Relaxed structures: Ba3HfSn2O9

In Ba3HfSn2O9, one Sn atom in 6 was replaced by V, Ge or In. All runs used one cell of 45 atoms, in which the atoms and the lattice relaxed.

Ba3HfSn2O9 (P-3m1), relaxed in HSE06:
{"group": "P-3m1", "cell": {"a": 5.852, "c": 7.168}, "sites": [["Ba", "1a", 0, 0, 0], ["Ba", "2d", "1/3", "2/3", 0.3298], ["Hf", "1b", 0, 0, 0.5], ["O", "3e", 0, 0.5, 0], ["O", "6i", 0.1673, 0.3345, 0.6676], ["Sn", "2d", "1/3", "2/3", 0.833]]}

V substituting for Sn in Ba3HfSn2O9 (P-3m1), 1 in 6, spin-polarized, relaxed in r2SCAN:
{"group": "R3", "cell": {"a": 10.103, "c": 21.451}, "sites": [["Ba", "3a", 0, 0, 0.1101], ["Ba", "3a", 0, 0, 0.4446], ["Ba", "3a", 0, 0, 0.7747], ["Ba", "9b", 0.0002, 0.33, 0.5571], ["Ba", "9b", 0.0041, 0.6669, 0.3329], ["Hf", "9b", 0.0016, 0.667, 0.167], ["O", "9b", 0, 0.1608, 0.6649], ["O", "9b", 0.0002, 0.8413, 0.5575], ["O", "9b", 0.001, 0.5016, 0.4441], ["O", "9b", 0.0014, 0.1682, 0.3331], ["O", "9b", 0.0018, 0.834, 0.2226], ["O", "9b", 0.1655, 0.3344, 0.1113], ["O", "9b", 0.166, 0.3334, 0.4442], ["O", "9b", 0.167, 0.4992, 0.6668], ["O", "9b", 0.167, 0.6689, 0.5563], ["Sn", "3a", 0, 0, 0.2779], ["Sn", "3a", 0, 0, 0.9442], ["Sn", "9b", 0.0003, 0.3317, 0.7218], ["V", "3a", 0, 0, 0.6099]]}

V substituting for Sn in Ba3HfSn2O9 (P-3m1), 1 in 6, spin-polarized, relaxed in PBEsol:
{"group": "R3", "cell": {"a": 10.065, "c": 21.373}, "sites": [["Ba", "3a", 0, 0, 0.11], ["Ba", "3a", 0, 0, 0.4446], ["Ba", "3a", 0, 0, 0.7746], ["Ba", "9b", 0.0003, 0.3297, 0.5572], ["Ba", "9b", 0.0043, 0.667, 0.3329], ["Hf", "9b", 0.0023, 0.6671, 0.1671], ["O", "9b", 0.0001, 0.1599, 0.6647], ["O", "9b", 0.0002, 0.8417, 0.5574], ["O", "9b", 0.0013, 0.5024, 0.4442], ["O", "9b", 0.0019, 0.1687, 0.333], ["O", "9b", 0.0021, 0.8338, 0.2225], ["O", "9b", 0.1656, 0.3347, 0.1115], ["O", "9b", 0.1665, 0.3335, 0.4443], ["O", "9b", 0.1667, 0.6694, 0.5562], ["O", "9b", 0.1672, 0.4991, 0.6668], ["Sn", "3a", 0, 0, 0.2778], ["Sn", "3a", 0, 0, 0.944], ["Sn", "9b", 0.0005, 0.3313, 0.7219], ["V", "3a", 0, 0, 0.6099]]}

Ge substituting for Sn in Ba3HfSn2O9 (P-3m1), 1 in 6, relaxed in r2SCAN:
{"group": "R3", "cell": {"a": 10.093, "c": 21.414}, "sites": [["Ba", "3a", 0, 0, 0.1103], ["Ba", "3a", 0, 0, 0.4446], ["Ba", "3a", 0, 0, 0.7747], ["Ba", "9b", 0.0003, 0.3306, 0.557], ["Ba", "9b", 0.0041, 0.667, 0.3331], ["Ge", "3a", 0, 0, 0.61], ["Hf", "9b", 0.0029, 0.6671, 0.1674], ["O", "9b", 0.0001, 0.1587, 0.6638], ["O", "9b", 0.0003, 0.8423, 0.558], ["O", "9b", 0.0016, 0.834, 0.2226], ["O", "9b", 0.0016, 0.5027, 0.444], ["O", "9b", 0.0019, 0.1688, 0.3331], ["O", "9b", 0.1651, 0.3345, 0.1114], ["O", "9b", 0.1662, 0.3339, 0.4441], ["O", "9b", 0.167, 0.6689, 0.5563], ["O", "9b", 0.1672, 0.4988, 0.6669], ["Sn", "3a", 0, 0, 0.278], ["Sn", "3a", 0, 0, 0.9442], ["Sn", "9b", 0.0007, 0.3312, 0.7217]]}

Ge substituting for Sn in Ba3HfSn2O9 (P-3m1), 1 in 6, relaxed in PBEsol:
{"group": "R3", "cell": {"a": 10.061, "c": 21.346}, "sites": [["Ba", "3a", 0, 0, 0.1102], ["Ba", "3a", 0, 0, 0.4444], ["Ba", "3a", 0, 0, 0.7745], ["Ba", "9b", 0.0003, 0.3306, 0.5572], ["Ba", "9b", 0.0042, 0.667, 0.3331], ["Ge", "3a", 0, 0, 0.6099], ["Hf", "9b", 0.0032, 0.6671, 0.1674], ["O", "9b", 0.0001, 0.1588, 0.6637], ["O", "9b", 0.0003, 0.842, 0.5577], ["O", "9b", 0.0017, 0.8337, 0.2224], ["O", "9b", 0.0017, 0.5034, 0.4441], ["O", "9b", 0.0022, 0.1691, 0.3331], ["O", "9b", 0.1652, 0.3347, 0.1116], ["O", "9b", 0.1666, 0.6692, 0.5563], ["O", "9b", 0.1666, 0.3341, 0.4442], ["O", "9b", 0.1673, 0.4988, 0.667], ["Sn", "3a", 0, 0, 0.2778], ["Sn", "3a", 0, 0, 0.944], ["Sn", "9b", 0.0008, 0.3311, 0.7219]]}

Ge substituting for Sn in Ba3HfSn2O9 (P-3m1), 1 in 6, relaxed in HSE06:
{"group": "R3", "cell": {"a": 10.074, "c": 21.375}, "sites": [["Ba", "3a", 0, 0, 0.1076], ["Ba", "3a", 0, 0, 0.4435], ["Ba", "3a", 0, 0, 0.7779], ["Ba", "9b", 0.0002, 0.3303, 0.8906], ["Ba", "9b", 0.0045, 0.6669, 0.6664], ["Ge", "3a", 0, 0, 0.9433], ["Hf", "9b", 0.0027, 0.667, 0.5007], ["O", "9b", 0, 0.1587, 0.9971], ["O", "9b", 0.0003, 0.8425, 0.8914], ["O", "9b", 0.0016, 0.8341, 0.556], ["O", "9b", 0.0017, 0.5026, 0.7772], ["O", "9b", 0.0021, 0.169, 0.6664], ["O", "9b", 0.165, 0.3346, 0.4447], ["O", "9b", 0.1661, 0.334, 0.7773], ["O", "9b", 0.1671, 0.6691, 0.8898], ["O", "9b", 0.1672, 0.4986, 0.0003], ["Sn", "3a", 0, 0, 0.2776], ["Sn", "3a", 0, 0, 0.6113], ["Sn", "9b", 0.0007, 0.3314, 0.0551]]}

In substituting for Sn in Ba3HfSn2O9 (P-3m1), 1 in 6, spin-polarized, relaxed in r2SCAN:
{"group": "R3", "cell": {"a": 10.191, "c": 21.628}, "sites": [["Ba", "3a", 0, 0, 0.1087], ["Ba", "3a", 0, 0, 0.4434], ["Ba", "3a", 0, 0, 0.7783], ["Ba", "9b", 0.0001, 0.6694, 0.9996], ["Ba", "9b", 0.0027, 0.336, 0.5571], ["Hf", "9b", 0.0003, 0.6655, 0.8333], ["In", "3a", 0, 0, 0.9442], ["O", "9b", 0.0008, 0.5003, 0.4444], ["O", "9b", 0.0011, 0.5013, 0.1104], ["O", "9b", 0.0015, 0.8355, 0.222], ["O", "9b", 0.0018, 0.1666, 0.333], ["O", "9b", 0.1608, 0.494, 0.6685], ["O", "9b", 0.1615, 0.6675, 0.5543], ["O", "9b", 0.1654, 0.3354, 0.1111], ["O", "9b", 0.1658, 0.1649, 0.5558], ["O", "9b", 0.1664, 0.0019, 0.6669], ["Sn", "3a", 0, 0, 0.2773], ["Sn", "3a", 0, 0, 0.6111], ["Sn", "9b", 0.0021, 0.3337, 0.3894]]}

In substituting for Sn in Ba3HfSn2O9 (P-3m1), 1 in 6, spin-polarized, relaxed in PBEsol:
{"group": "R3", "cell": {"a": 10.156, "c": 21.557}, "sites": [["Ba", "3a", 0, 0, 0.1099], ["Ba", "3a", 0, 0, 0.445], ["Ba", "3a", 0, 0, 0.7751], ["Ba", "9b", 0, 0.6696, 0.6662], ["Ba", "9b", 0.003, 0.3363, 0.2239], ["Hf", "9b", 0.0002, 0.6655, 0.5], ["In", "3a", 0, 0, 0.6107], ["O", "9b", 0.0009, 0.5007, 0.1112], ["O", "9b", 0.0011, 0.5017, 0.7772], ["O", "9b", 0.0015, 0.8351, 0.8885], ["O", "9b", 0.0018, 0.1667, 0.9996], ["O", "9b", 0.1613, 0.4945, 0.3351], ["O", "9b", 0.1616, 0.6676, 0.2211], ["O", "9b", 0.1659, 0.3356, 0.7779], ["O", "9b", 0.1662, 0.1652, 0.2223], ["O", "9b", 0.1664, 0.0019, 0.3336], ["Sn", "3a", 0, 0, 0.2776], ["Sn", "3a", 0, 0, 0.9438], ["Sn", "9b", 0.002, 0.3337, 0.0562]]}
